Relaxed structures: Ba2ZrO4

Hydrostatic pressure was applied to Ba2ZrO4. The atoms and the lattice relaxed at each pressure.

Ba2ZrO4 (I4/mmm), relaxed in SOGGA (VASP):
{"group": "I4/mmm", "cell": {"a": 4.165, "c": 13.287}, "sites": [["Ba", "4e", 0, 0, 0.3531], ["O", "4c", 0, 0.5, 0], ["O", "4e", 0, 0, 0.1586], ["Zr", "2a", 0, 0, 0]]}

Ba2ZrO4 (I4/mmm), at 3 GPa, relaxed in r2SCAN (our DFT code):
{"group": "I4/mmm", "cell": {"a": 4.163, "c": 13.358}, "sites": [["Ba", "4e", 0, 0, 0.3522], ["O", "4c", 0, 0.5, 0], ["O", "4e", 0, 0, 0.1581], ["Zr", "2a", 0, 0, 0]]}

Ba2ZrO4 (I4/mmm), at 3 GPa, relaxed in PBEsol (our DFT code):
{"group": "I4/mmm", "cell": {"a": 4.14, "c": 13.211}, "sites": [["Ba", "4e", 0, 0, 0.3527], ["O", "4c", 0, 0.5, 0], ["O", "4e", 0, 0, 0.1591], ["Zr", "2a", 0, 0, 0]]}

Ba2ZrO4 (I4/mmm), at 3 GPa, relaxed in SOGGA (VASP):
{"group": "I4/mmm", "cell": {"a": 4.133, "c": 13.176}, "sites": [["Ba", "4e", 0, 0, 0.3528], ["O", "4c", 0, 0.5, 0], ["O", "4e", 0, 0, 0.1594], ["Zr", "2a", 0, 0, 0]]}

Ba2ZrO4 (I4/mmm), at 3 GPa, relaxed in r2SCAN+D3(BJ) (our DFT code):
{"group": "I4/mmm", "cell": {"a": 4.152, "c": 13.318}, "sites": [["Ba", "4e", 0, 0, 0.3521], ["O", "4c", 0, 0.5, 0], ["O", "4e", 0, 0, 0.1584], ["Zr", "2a", 0, 0, 0]]}

Ba2ZrO4 (I4/mmm), at 3 GPa, relaxed in LDA (SIESTA):
{"group": "I4/mmm", "cell": {"a": 4.107, "c": 13.166}, "sites": [["Ba", "4e", 0, 0, 0.3529], ["O", "4c", 0, 0.5, 0], ["O", "4e", 0, 0, 0.1589], ["Zr", "2a", 0, 0, 0]]}

Ba2ZrO4 (I4/mmm), at 6 GPa, relaxed in r2SCAN (our DFT code):
{"group": "I4/mmm", "cell": {"a": 4.134, "c": 13.257}, "sites": [["Ba", "4e", 0, 0, 0.352], ["O", "4c", 0, 0.5, 0], ["O", "4e", 0, 0, 0.1588], ["Zr", "2a", 0, 0, 0]]}

Ba2ZrO4 (I4/mmm), at 6 GPa, relaxed in PBEsol (our DFT code):
{"group": "I4/mmm", "cell": {"a": 4.111, "c": 13.113}, "sites": [["Ba", "4e", 0, 0, 0.3525], ["O", "4c", 0, 0.5, 0], ["O", "4e", 0, 0, 0.1598], ["Zr", "2a", 0, 0, 0]]}

Ba2ZrO4 (I4/mmm), at 6 GPa, relaxed in SOGGA (VASP):
{"group": "I4/mmm", "cell": {"a": 4.105, "c": 13.078}, "sites": [["Ba", "4e", 0, 0, 0.3527], ["O", "4c", 0, 0.5, 0], ["O", "4e", 0, 0, 0.1601], ["Zr", "2a", 0, 0, 0]]}

Ba2ZrO4 (I4/mmm), at 6 GPa, relaxed in r2SCAN+D3(BJ) (our DFT code):
{"group": "I4/mmm", "cell": {"a": 4.123, "c": 13.219}, "sites": [["Ba", "4e", 0, 0, 0.3519], ["O", "4c", 0, 0.5, 0], ["O", "4e", 0, 0, 0.1591], ["Zr", "2a", 0, 0, 0]]}

Ba2ZrO4 (I4/mmm), at 6 GPa, relaxed in LDA (SIESTA):
{"group": "I4/mmm", "cell": {"a": 4.081, "c": 13.074}, "sites": [["Ba", "4e", 0, 0, 0.3527], ["O", "4c", 0, 0.5, 0], ["O", "4e", 0, 0, 0.1595], ["Zr", "2a", 0, 0, 0]]}

Ba2ZrO4 (I4/mmm), at 9 GPa, relaxed in r2SCAN (our DFT code):
{"group": "I4/mmm", "cell": {"a": 4.108, "c": 13.166}, "sites": [["Ba", "4e", 0, 0, 0.3518], ["O", "4c", 0, 0.5, 0], ["O", "4e", 0, 0, 0.1594], ["Zr", "2a", 0, 0, 0]]}

Ba2ZrO4 (I4/mmm), at 9 GPa, relaxed in PBEsol (our DFT code):
{"group": "I4/mmm", "cell": {"a": 4.085, "c": 13.024}, "sites": [["Ba", "4e", 0, 0, 0.3524], ["O", "4c", 0, 0.5, 0], ["O", "4e", 0, 0, 0.1604], ["Zr", "2a", 0, 0, 0]]}

Ba2ZrO4 (I4/mmm), at 9 GPa, relaxed in SOGGA (VASP):
{"group": "I4/mmm", "cell": {"a": 4.079, "c": 12.99}, "sites": [["Ba", "4e", 0, 0, 0.3526], ["O", "4c", 0, 0.5, 0], ["O", "4e", 0, 0, 0.1607], ["Zr", "2a", 0, 0, 0]]}

Ba2ZrO4 (I4/mmm), at 9 GPa, relaxed in r2SCAN+D3(BJ) (our DFT code):
{"group": "I4/mmm", "cell": {"a": 4.097, "c": 13.129}, "sites": [["Ba", "4e", 0, 0, 0.3518], ["O", "4c", 0, 0.5, 0], ["O", "4e", 0, 0, 0.1597], ["Zr", "2a", 0, 0, 0]]}

Ba2ZrO4 (I4/mmm), at 9 GPa, relaxed in LDA (SIESTA):
{"group": "I4/mmm", "cell": {"a": 4.057, "c": 12.992}, "sites": [["Ba", "4e", 0, 0, 0.3526], ["O", "4c", 0, 0.5, 0], ["O", "4e", 0, 0, 0.16], ["Zr", "2a", 0, 0, 0]]}

Ba2ZrO4 (I4/mmm), at 12 GPa, relaxed in r2SCAN (our DFT code):
{"group": "I4/mmm", "cell": {"a": 4.083, "c": 13.082}, "sites": [["Ba", "4e", 0, 0, 0.3517], ["O", "4c", 0, 0.5, 0], ["O", "4e", 0, 0, 0.16], ["Zr", "2a", 0, 0, 0]]}

Ba2ZrO4 (I4/mmm), at 12 GPa, relaxed in PBEsol (our DFT code):
{"group": "I4/mmm", "cell": {"a": 4.061, "c": 12.943}, "sites": [["Ba", "4e", 0, 0, 0.3523], ["O", "4c", 0, 0.5, 0], ["O", "4e", 0, 0, 0.1609], ["Zr", "2a", 0, 0, 0]]}

Ba2ZrO4 (I4/mmm), at 12 GPa, relaxed in SOGGA (VASP):
{"group": "I4/mmm", "cell": {"a": 4.056, "c": 12.91}, "sites": [["Ba", "4e", 0, 0, 0.3525], ["O", "4c", 0, 0.5, 0], ["O", "4e", 0, 0, 0.1612], ["Zr", "2a", 0, 0, 0]]}

Ba2ZrO4 (I4/mmm), at 12 GPa, relaxed in r2SCAN+D3(BJ) (our DFT code):
{"group": "I4/mmm", "cell": {"a": 4.073, "c": 13.048}, "sites": [["Ba", "4e", 0, 0, 0.3517], ["O", "4c", 0, 0.5, 0], ["O", "4e", 0, 0, 0.1602], ["Zr", "2a", 0, 0, 0]]}

Ba2ZrO4 (I4/mmm), at 12 GPa, relaxed in LDA (SIESTA):
{"group": "I4/mmm", "cell": {"a": 4.035, "c": 12.918}, "sites": [["Ba", "4e", 0, 0, 0.3525], ["O", "4c", 0, 0.5, 0], ["O", "4e", 0, 0, 0.1605], ["Zr", "2a", 0, 0, 0]]}
